Relaxed structures: LaPt4Ag

In LaPt4Ag, every Pt atom was replaced by Ni, Pd or Au. Each began in the structure of LaPt4Ag, and the atoms and the lattice relaxed within its symmetry.

LaPt4Ag (F-43m), relaxed in PBEsol (our DFT code):
{"group": "F-43m", "cell": {"a": 7.572}, "sites": [["Ag", "4c", 0.25, 0.25, 0.25], ["La", "4a", 0, 0, 0], ["Pt", "16e", 0.1243, 0.1243, 0.6243]]}

LaPt4Ag (F-43m), relaxed in LDA (VASP):
{"group": "F-43m", "cell": {"a": 7.529}, "sites": [["Ag", "4c", 0.25, 0.25, 0.25], ["La", "4a", 0, 0, 0], ["Pt", "16e", 0.1243, 0.1243, 0.6243]]}

LaPt4Ag (F-43m), relaxed in OFR2 (VASP):
{"group": "F-43m", "cell": {"a": 7.59}, "sites": [["Ag", "4c", 0.25, 0.25, 0.25], ["La", "4a", 0, 0, 0], ["Pt", "16e", 0.1243, 0.1243, 0.6243]]}

LaPt4Ag (F-43m), relaxed in HSE06 (our DFT code):
{"group": "F-43m", "cell": {"a": 7.623}, "sites": [["Ag", "4c", 0.25, 0.25, 0.25], ["La", "4a", 0, 0, 0], ["Pt", "16e", 0.1242, 0.1242, 0.6242]]}

LaNi4Ag (F-43m), relaxed in PBEsol (our DFT code):
{"group": "F-43m", "cell": {"a": 7.011}, "sites": [["Ag", "4c", 0.25, 0.25, 0.25], ["La", "4a", 0, 0, 0], ["Ni", "16e", 0.124, 0.124, 0.624]]}

LaNi4Ag (F-43m), relaxed in LDA (VASP):
{"group": "F-43m", "cell": {"a": 6.936}, "sites": [["Ag", "4c", 0.25, 0.25, 0.25], ["La", "4a", 0, 0, 0], ["Ni", "16e", 0.124, 0.124, 0.624]]}

LaNi4Ag (F-43m), relaxed in OFR2 (VASP):
{"group": "F-43m", "cell": {"a": 7.02}, "sites": [["Ag", "4c", 0.25, 0.25, 0.25], ["La", "4a", 0, 0, 0], ["Ni", "16e", 0.1239, 0.1239, 0.6239]]}

LaNi4Ag (F-43m), relaxed in HSE06 (our DFT code):
{"group": "F-43m", "cell": {"a": 7.088}, "sites": [["Ag", "4c", 0.25, 0.25, 0.25], ["La", "4a", 0, 0, 0], ["Ni", "16e", 0.1235, 0.1235, 0.6235]]}

LaPd4Ag (F-43m), relaxed in PBEsol (our DFT code):
{"group": "F-43m", "cell": {"a": 7.533}, "sites": [["Ag", "4c", 0.25, 0.25, 0.25], ["La", "4a", 0, 0, 0], ["Pd", "16e", 0.1244, 0.1244, 0.6244]]}

LaPd4Ag (F-43m), relaxed in LDA (VASP):
{"group": "F-43m", "cell": {"a": 7.465}, "sites": [["Ag", "4c", 0.25, 0.25, 0.25], ["La", "4a", 0, 0, 0], ["Pd", "16e", 0.1244, 0.1244, 0.6244]]}

LaPd4Ag (F-43m), relaxed in OFR2 (VASP):
{"group": "F-43m", "cell": {"a": 7.549}, "sites": [["Ag", "4c", 0.25, 0.25, 0.25], ["La", "4a", 0, 0, 0], ["Pd", "16e", 0.1244, 0.1244, 0.6244]]}

LaPd4Ag (F-43m), relaxed in HSE06 (our DFT code):
{"group": "F-43m", "cell": {"a": 7.629}, "sites": [["Ag", "4c", 0.25, 0.25, 0.25], ["La", "4a", 0, 0, 0], ["Pd", "16e", 0.1245, 0.1245, 0.6245]]}

LaAu4Ag (F-43m), relaxed in PBEsol (our DFT code):
{"group": "F-43m", "cell": {"a": 7.805}, "sites": [["Ag", "4c", 0.25, 0.25, 0.25], ["Au", "16e", 0.1243, 0.1243, 0.6243], ["La", "4a", 0, 0, 0]]}

LaAu4Ag (F-43m), relaxed in LDA (VASP):
{"group": "F-43m", "cell": {"a": 7.745}, "sites": [["Ag", "4c", 0.25, 0.25, 0.25], ["Au", "16e", 0.1243, 0.1243, 0.6243], ["La", "4a", 0, 0, 0]]}

LaAu4Ag (F-43m), relaxed in OFR2 (VASP):
{"group": "F-43m", "cell": {"a": 7.826}, "sites": [["Ag", "4c", 0.25, 0.25, 0.25], ["Au", "16e", 0.1242, 0.1242, 0.6242], ["La", "4a", 0, 0, 0]]}

LaAu4Ag (F-43m), relaxed in HSE06 (our DFT code):
{"group": "F-43m", "cell": {"a": 7.902}, "sites": [["Ag", "4c", 0.25, 0.25, 0.25], ["Au", "16e", 0.1242, 0.1242, 0.6242], ["La", "4a", 0, 0, 0]]}

LaNi4Ag (F-43m), held on the lattice of LaPt4Ag, spin-polarized, relaxed in r2SCAN (our DFT code):
{"group": "F-43m", "cell": {"a": 7.637}, "sites": [["Ag", "4c", 0.25, 0.25, 0.25], ["La", "4a", 0, 0, 0], ["Ni", "16e", 0.1199, 0.1199, 0.6199]]}

LaNi4Ag (F-43m), held on the lattice of LaPt4Ag, spin-polarized, relaxed in PBEsol (our DFT code):
{"group": "F-43m", "cell": {"a": 7.572}, "sites": [["Ag", "4c", 0.25, 0.25, 0.25], ["La", "4a", 0, 0, 0], ["Ni", "16e", 0.1236, 0.1236, 0.6236]]}

LaNi4Ag (F-43m), held on the lattice of LaPt4Ag, spin-polarized, relaxed in LDA (VASP) (doubtful):
{"group": "F-43m", "cell": {"a": 7.529}, "sites": [["Ag", "4c", 0.25, 0.25, 0.25], ["La", "4a", 0, 0, 0], ["Ni", "16e", 0.1235, 0.1235, 0.6235]]}

LaNi4Ag (F-43m), held on the lattice of LaPt4Ag, spin-polarized, relaxed in OFR2 (VASP):
{"group": "F-43m", "cell": {"a": 7.59}, "sites": [["Ag", "4c", 0.25, 0.25, 0.25], ["La", "4a", 0, 0, 0], ["Ni", "16e", 0.1224, 0.1224, 0.6224]]}

LaNi4Ag (F-43m), held on the lattice of LaPt4Ag, spin-polarized, relaxed in HSE06 (our DFT code):
{"group": "F-43m", "cell": {"a": 7.623}, "sites": [["Ag", "4c", 0.25, 0.25, 0.25], ["La", "4a", 0, 0, 0], ["Ni", "16e", 0.1168, 0.1168, 0.6168]]}
